Relaxed structures: LuTaO4

In LuTaO4, every Lu atom was replaced by Al, Sc or La. Each began in the structure of LuTaO4, and the atoms and the lattice relaxed within its symmetry.

ScTaO4 (P-4m2), held on the lattice of LuTaO4, relaxed in PBE (VASP):
{"group": "P-4m2", "cell": {"a": 3.564, "c": 5.327}, "sites": [["O", "2g", 0, 0.5, 0.1669], ["O", "2g", 0, 0.5, 0.7005], ["Sc", "1c", 0.5, 0.5, 0.5], ["Ta", "1a", 0, 0, 0]]}
